Relaxed structures: GaAlAs2

In GaAlAs2, one Al atom in 7 was replaced by Be, Cd or Hg. All runs used one cell of 28 atoms, in which the atoms and the lattice relaxed.

Be substituting for Al in GaAlAs2 (R3m), 1 in 7, relaxed in PBE:
{"group": "R3", "cell": {"a": 10.635, "c": 19.813}, "sites": [["Al", "9b", 0.0525, 0.2427, 0.6654], ["Al", "9b", 0.1399, 0.7161, 0.9994], ["As", "3a", 0, 0, 0.1154], ["As", "3a", 0, 0, 0.6254], ["As", "9b", 0.0474, 0.238, 0.7906], ["As", "9b", 0.0486, 0.2379, 0.2914], ["As", "9b", 0.1413, 0.7137, 0.1247], ["As", "9b", 0.1554, 0.7105, 0.6281], ["Be", "3a", 0, 0, 0.9997], ["Ga", "3a", 0, 0, 0.5008], ["Ga", "9b", 0.0461, 0.2328, 0.1661], ["Ga", "9b", 0.1438, 0.7137, 0.5038]]}

Cd substituting for Al in GaAlAs2 (R3m), 1 in 7, relaxed in PBE:
{"group": "R3", "cell": {"a": 10.763, "c": 20.055}, "sites": [["Al", "9b", 0.0444, 0.808, 0.6678], ["Al", "9b", 0.1446, 0.43, 0.9996], ["As", "3a", 0, 0, 0.3751], ["As", "3a", 0, 0, 0.87], ["As", "9b", 0.0503, 0.8116, 0.5436], ["As", "9b", 0.0506, 0.7999, 0.0441], ["As", "9b", 0.1392, 0.4278, 0.3737], ["As", "9b", 0.1437, 0.4284, 0.8751], ["Cd", "3a", 0, 0, 0.0003], ["Ga", "3a", 0, 0, 0.5001], ["Ga", "9b", 0.0491, 0.8075, 0.1666], ["Ga", "9b", 0.1428, 0.4293, 0.4977]]}

Hg substituting for Al in GaAlAs2 (R3m), 1 in 7, relaxed in PBE:
{"group": "R3", "cell": {"a": 10.765, "c": 20.057}, "sites": [["Al", "9b", 0.0476, 0.2366, 0.6672], ["Al", "9b", 0.1419, 0.7115, 0.999], ["As", "3a", 0, 0, 0.1308], ["As", "3a", 0, 0, 0.6248], ["As", "9b", 0.0452, 0.239, 0.2929], ["As", "9b", 0.0486, 0.2382, 0.7916], ["As", "9b", 0.133, 0.7173, 0.6224], ["As", "9b", 0.1448, 0.7168, 0.1232], ["Ga", "3a", 0, 0, 0.4998], ["Ga", "9b", 0.0471, 0.2381, 0.1688], ["Ga", "9b", 0.141, 0.7157, 0.4997], ["Hg", "3a", 0, 0, 0.0006]]}
